Relaxed structures: MoNiP

The amount of As in MoNiP was varied, by putting it in place of one P atom (3-fold site) in cells of 27 and 18 atoms. In each cell the atoms and the lattice relaxed.

As substituting for P (3-fold site) in MoNiP (P-62m), 11.1% As, relaxed in PBEsol:
{"group": "R3", "cell": {"a": 10.072, "c": 11.165}, "sites": [["As", "3a", 0, 0, 0.3337], ["Mo", "9b", 0.0566, 0.1942, 0.833], ["Mo", "9b", 0.0576, 0.1984, 0.5023], ["Mo", "9b", 0.0577, 0.1978, 0.1648], ["Ni", "9b", 0.1629, 0.7532, 0.9996], ["Ni", "9b", 0.1666, 0.7497, 0.3337], ["Ni", "9b", 0.1684, 0.7515, 0.6666], ["P", "3a", 0, 0, 0.0004], ["P", "3a", 0, 0, 0.666], ["P", "9b", 0.0001, 0.6673, 0.8333], ["P", "9b", 0.0004, 0.3344, 0]]}

As substituting for P (3-fold site) in MoNiP (P-62m), 11.1% As, relaxed in r2SCAN:
{"group": "R3", "cell": {"a": 10.101, "c": 11.243}, "sites": [["As", "3a", 0, 0, 0.0004], ["Mo", "9b", 0.057, 0.1943, 0.4997], ["Mo", "9b", 0.058, 0.1989, 0.169], ["Mo", "9b", 0.0583, 0.1983, 0.8314], ["Ni", "9b", 0.163, 0.7534, 0.6662], ["Ni", "9b", 0.167, 0.7498, 0.0004], ["Ni", "9b", 0.1688, 0.7516, 0.3333], ["P", "3a", 0, 0, 0.3326], ["P", "3a", 0, 0, 0.6671], ["P", "9b", 0.0001, 0.6673, 0.5], ["P", "9b", 0.0003, 0.3344, 0.6667]]}

As substituting for P (3-fold site) in MoNiP (P-62m), 16.7% As, relaxed in PBEsol:
{"group": "P-6", "cell": {"a": 5.825, "c": 7.459}, "sites": [["As", "1b", 0, 0, 0.5], ["Mo", "6l", 0.0826, 0.3378, 0.2457], ["Ni", "3j", 0.4164, 0.3318, 0], ["Ni", "3k", 0.4265, 0.3461, 0.5], ["P", "1a", 0, 0, 0], ["P", "1c", "1/3", "2/3", 0], ["P", "1d", "1/3", "2/3", 0.5], ["P", "2i", "2/3", "1/3", 0.2495]]}

As substituting for P (3-fold site) in MoNiP (P-62m), 16.7% As, relaxed in r2SCAN:
{"group": "P-6", "cell": {"a": 5.842, "c": 7.511}, "sites": [["As", "1b", 0, 0, 0.5], ["Mo", "6l", 0.0822, 0.3382, 0.2456], ["Ni", "3j", 0.4157, 0.3315, 0], ["Ni", "3k", 0.4263, 0.3462, 0.5], ["P", "1a", 0, 0, 0], ["P", "1c", "1/3", "2/3", 0], ["P", "1d", "1/3", "2/3", 0.5], ["P", "2i", "2/3", "1/3", 0.2495]]}
